Computed properties of WTiN (C2/m)

WTiN was modelled from WMoN (C2/m; itself made from Mo2N by substitution) by replacing Mo by Ti.

r2SCAN: meta-GGA DFT (our DFT code), gave the structure
PBEsol: plane-wave DFT (our DFT code), relaxed for itself

Computing times, on virtual CPUs of a shared AMD EPYC server
Method | k-points | One run
r2SCAN (our DFT code) | 13×13×8 | 62 s on 1 CPU
PBEsol (our DFT code) | 13×13×8 | 61 s on 1 CPU
v2-sregTM (VASP) | 13×13×8 | not given
r2SCAN+SOC (our DFT code) | 13×13×8 | 1.9 min on 2 CPUs
HSE06 (our DFT code) | 11×11×7 | 57 s on 6 CPUs
One run is the wall time to compute the 6-atom cell from scratch, at fixed geometry with those k-points, plus any analysis of its bands, orbitals and charges, which differs between methods.

The plasma energy is the unscreened one, from the bands' slopes on the Fermi surface, which was sampled on a fine grid of its own, and not on the k-mesh. It is not the plasmon's energy, which is shifted by transitions between bands. Among metals that have been measured, Drude fits to optical data mostly come within 10% of such values for simple and noble metals. They are up to about 40% lower for transition metals and their compounds, and lower still for strongly correlated ones. The mean over directions is a root mean square. Spin-orbit coupling can matter with W: in tests on metals with 5d elements, it lowered the plasma energy by 5% typically and 17% at most. The product ρλ of resistivity and mean free path follows from the Fermi surface alone, which was sampled on a fine grid of its own, and not on the k-mesh. It assumes one mean free path λ for all electrons, and gives neither ρ nor λ by itself. The smaller it is, the less resistivity a thin film's or wire's surfaces add. As a guide to real films it is rough: among metals that have been measured, fits to resistivity against thickness match it for some, and are larger for most, at times tenfold. The mean over directions is a harmonic one. Spin-orbit coupling can matter with W: in tests on W and Pt, it raised ρλ by 10 to 25%.

The crystal is monoclinic (C2/m). Its primitive cell in POSCAR format:
WTiN
1.0
4.9882 -1.434 0.0067
4.9882 1.434 0.0067
-0.7956 0 5.0628
N Ti W
2 2 2
Direct
0 0 0
0.5 0.5 0.5
0.38 0.38 0.1318
0.62 0.62 0.8682
0.139 0.139 0.3673
0.861 0.861 0.6327

At 0 K, PBEsol finds it unstable against strain.

Method | Formation energy (eV/atom) | Volume per atom (Å³) | Drude plasma energy (mean over directions), in eV | Resistivity times mean free path, ρλ (mean over directions), in 10⁻¹⁶ Ω m²
r2SCAN | −0.782 | 12.07 | 2.98 | 16.6
PBEsol | −0.830 | 11.89 | 3.38 | 12.9

It has no band gap in r2SCAN, and the states at the Fermi level are mainly Ti d and W d. It has none in HSE06 either.